FeCo2WO6 (P1)

The starting structure is that of Mn2FeWO6 (R3), with Mn replaced by Co.

VASP relaxed the atoms and the lattice in PBE+U, with PBE PAW potentials (O, Fe_pv, Co, W_sv), a 520 eV cutoff, Gaussian smearing of 0.05 eV, U = 5.3 eV on Fe d, U = 3.32 eV on Co d, U = 6.2 eV on W d and 5×5×5 k-points along the computed cell's own vectors. r2SCAN was run once at that geometry, with no U, from the same starting spins. The spins are collinear and spin–orbit coupling is left out, so no moment has an orbital part. An atom's moment is the part within a sphere round it, so the atoms' moments needn't add up to the cell's. In a test, such moments on V to Ni lay typically 0.2 to 0.4 μB from measured ordered moments. In a test, a search of spin orders like the one below ended with antiparallel spins for three in four known antiferromagnets, and with parallel ones for seven in eight ferromagnets.

Computing times, on virtual CPUs of a shared Intel Xeon server
Method | k-points | Work | Runs | Total CPU time
PBE+U (VASP) | 5×5×5 | 1 cell of 10 atoms, relaxed | 25 | 4.8 h
r2SCAN (VASP) | 5×5×5 | 1 cell of 10 atoms, fixed geometry | 1 | 39 min
A total includes any relaxation, mostly from another method's geometry, and further runs for band edges, spin states, other properties or references, whose cells and meshes can differ.

The PBE+U formation energy is against the pure elements, each relaxed by the same method but with no U on Fe, Co or W. It includes the fitted corrections of Wang et al. (2021) that the Materials Project uses: −0.687 eV for each O, −2.256 eV for each Fe, −1.638 eV for each Co and −4.438 eV for each W. In a test on known compounds, such values lay typically 0.05 eV per atom from measured enthalpies, and over 0.18 in one case of ten. It doesn't show whether the crystal is stable against other compounds.

Property | Method and value
Net spin moment of the 10-atom cell | PBE+U gives 10.00 μB, r2SCAN gives 10.00 μB
Formation energy | PBE+U gives −1.671 eV/atom
Volume | PBE+U gives 10.96 Å³ per atom

In PBE+U the state given has antiparallel spins that don't cancel, and a gap at the computed k-points. Its spins started with sizes of 5 μB on Fe, 4 μB on Co and 0.6 μB on W. The crystal was first relaxed from a start with parallel spins, and two other patterns of signs were then tried at that geometry. The first state was taken further. The nearest other had antiparallel spins that don't cancel, with a net moment of 4.00 μB for this cell, and lay 19 meV per atom of Co, Fe or W above it. An order that wasn't tried may lie lower. While the symmetry was kept, the lowest of these states had partly filled d levels and no gap. So it was relaxed again with no symmetry, which lets the d orbitals fill otherwise. That lowered it by 41 meV per atom, and gave the structure and values here. The orders weren't compared again. Any distortions of under 0.02 Å were then averaged out. The crystal started in the space group R3 and ended in P1. That change may belong to this one state at 0 K, and need not be seen in a sample.

The crystal is triclinic, P1 (No. 1), with a = 5.160 Å, b = 5.206 Å, c = 5.562 Å, α = 62.2°, β = 62.5°, γ = 60.5°. These and the sites are of the conventional cell, and the computed one has 10 atoms.

Element | Site | Position | Spin moment in PBE+U (μB) | Spin moment in r2SCAN (μB)
O | 1a | 0.8734, 0.2136, 0.2998 | 0.16 | 0.18
O | 1a | 0.6104, 0.8822, 0.2910 | 0.16 | 0.18
O | 1a | 0.2108, 0.6076, 0.2973 | 0.16 | 0.18
O | 1a | 0.3649, 0.1036, 0.7966 | 0.12 | 0.13
O | 1a | 0.7174, 0.3778, 0.7982 | 0.13 | 0.14
O | 1a | 0.1040, 0.7188, 0.8008 | 0.12 | 0.15
Fe | 1a | 0.4973, 0.4971, 0.5060 | 4.29 | 3.96
Co | 1a | 0.7856, 0.7854, 0.6445 | 2.70 | 2.64
Co | 1a | 0.2832, 0.2923, 0.1343 | 2.73 | 2.67
W | 1a | 0.9916, 0.9940, 0.0189 | −0.74 | −0.37